Relaxed structures: LiF

In LiF, every F atom was replaced by Cl or I. Each began in the structure of LiF, and the atoms and the lattice relaxed within its symmetry.

LiCl (Fm-3m), relaxed in PBEsol (VASP):
{"group": "Fm-3m", "cell": {"a": 5.061}, "sites": [["Cl", "4b", 0, 0, 0.5], ["Li", "4a", 0, 0, 0]]}

LiCl (Fm-3m), relaxed in LDA (Quantum ESPRESSO):
{"group": "Fm-3m", "cell": {"a": 4.964}, "sites": [["Cl", "4b", 0, 0, 0.5], ["Li", "4a", 0, 0, 0]]}

LiI (Fm-3m), relaxed in LDA (Quantum ESPRESSO):
{"group": "Fm-3m", "cell": {"a": 5.804}, "sites": [["I", "4b", 0, 0, 0.5], ["Li", "4a", 0, 0, 0]]}
